Relaxed structures: W2Co2CS

A uniaxial stress strained W2Co2CS along [010]. Positive strain is tensile. Indices refer to the conventional cell of the ordered crystal (Pmn21). The atoms and the rest of the lattice relaxed, so that the only stress is the imposed one.

W2Co2CS (Pmn21), +1% uniaxial strain along [010], relaxed in PBE (VASP):
{"group": "Pmn2_1", "cell": {"a": 3.878, "b": 5.292, "c": 6.723}, "sites": [["C", "2a", 0, 0.0299, 0.1364], ["Co", "2a", 0, 0.1274, 0.4114], ["Co", "2a", 0, 0.6686, 0.0773], ["S", "2a", 0, 0.5128, 0.3622], ["W", "2a", 0, 0.1836, 0.8497], ["W", "2a", 0, 0.7211, 0.663]]}

W2Co2CS (Pmn21), +2% uniaxial strain along [010], relaxed in PBE (VASP):
{"group": "Pmn2_1", "cell": {"a": 3.846, "b": 5.344, "c": 6.684}, "sites": [["C", "2a", 0, 0.0234, 0.1342], ["Co", "2a", 0, 0.1253, 0.4125], ["Co", "2a", 0, 0.6632, 0.0779], ["S", "2a", 0, 0.5081, 0.3647], ["W", "2a", 0, 0.185, 0.8475], ["W", "2a", 0, 0.7221, 0.6632]]}

W2Co2CS (Pmn21), +3% uniaxial strain along [010], relaxed in PBE (VASP):
{"group": "Pmn2_1", "cell": {"a": 3.819, "b": 5.397, "c": 6.65}, "sites": [["C", "2a", 0, 0.0183, 0.1324], ["Co", "2a", 0, 0.1238, 0.4134], ["Co", "2a", 0, 0.6588, 0.0784], ["S", "2a", 0, 0.5042, 0.3668], ["W", "2a", 0, 0.1854, 0.846], ["W", "2a", 0, 0.723, 0.663]]}

W2Co2CS (Pmn21), +3% uniaxial strain along [010], other dimensions held, relaxed in PBE (VASP):
{"group": "Pmn2_1", "cell": {"a": 3.913, "b": 5.397, "c": 6.769}, "sites": [["C", "2a", 0, 0.0338, 0.1375], ["Co", "2a", 0, 0.1322, 0.4089], ["Co", "2a", 0, 0.6754, 0.0793], ["S", "2a", 0, 0.5153, 0.3612], ["W", "2a", 0, 0.1744, 0.8519], ["W", "2a", 0, 0.7222, 0.6612]]}
